Relaxed structures: In3Se2S

In In3Se2S, every In atom was replaced by Al or Ga. Each began in the structure of In3Se2S, and the atoms and the lattice relaxed within its symmetry.

In3Se2S (Cm), relaxed in PBE+D3(BJ) (VASP):
{"group": "Cm", "cell": {"a": 20.065, "b": 3.985, "c": 9.469, "beta": 115.99}, "sites": [["In", "2a", 0.0767, 0, 0.818], ["In", "2a", 0.1682, 0.5, 0.3343], ["In", "2a", 0.241, 0.5, 0.1411], ["In", "2a", 0.3306, 0, 0.6636], ["In", "2a", 0.4085, 0, 0.4806], ["In", "2a", 0.4993, 0.5, 0.0014], ["S", "2a", 0.2175, 0, 0.9569], ["S", "2a", 0.2457, 0.5, 0.6308], ["Se", "2a", 0.0561, 0.5, 0.6188], ["Se", "2a", 0.077, 0, 0.3125], ["Se", "2a", 0.388, 0.5, 0.2801], ["Se", "2a", 0.4068, 0, 0.9736]]}

Al3Se2S (Cm), relaxed in PBE+D3(BJ) (VASP):
{"group": "Cm", "cell": {"a": 19.04, "b": 3.67, "c": 9.156, "beta": 117.92}, "sites": [["Al", "2a", 0.0018, 0, 0.0082], ["Al", "2a", 0.0755, 0, 0.3249], ["Al", "2a", 0.1706, 0.5, 0.0112], ["Al", "2a", 0.2378, 0.5, 0.3285], ["Al", "2a", 0.3323, 0, 0.0099], ["Al", "2a", 0.406, 0, 0.327], ["S", "2a", 0.213, 0, 0.455], ["S", "2a", 0.2509, 0.5, 0.8834], ["Se", "2a", 0.052, 0.5, 0.472], ["Se", "2a", 0.0814, 0, 0.8611], ["Se", "2a", 0.383, 0.5, 0.4758], ["Se", "2a", 0.411, 0, 0.8623]]}

Ga3Se2S (Cm), relaxed in PBE+D3(BJ) (VASP) (doubtful):
{"group": "Cm", "cell": {"a": 18.993, "b": 3.714, "c": 8.991, "beta": 117.25}, "sites": [["Ga", "2a", 0.0024, 0, 0.9938], ["Ga", "2a", 0.0741, 0, 0.8271], ["Ga", "2a", 0.1713, 0.5, 0.328], ["Ga", "2a", 0.2372, 0.5, 0.1494], ["Ga", "2a", 0.3339, 0, 0.6538], ["Ga", "2a", 0.4055, 0, 0.4867], ["S", "2a", 0.2129, 0, 0.9691], ["S", "2a", 0.2506, 0.5, 0.6194], ["Se", "2a", 0.0522, 0.5, 0.631], ["Se", "2a", 0.0812, 0, 0.3024], ["Se", "2a", 0.3833, 0.5, 0.2894], ["Se", "2a", 0.4108, 0, 0.9613]]}
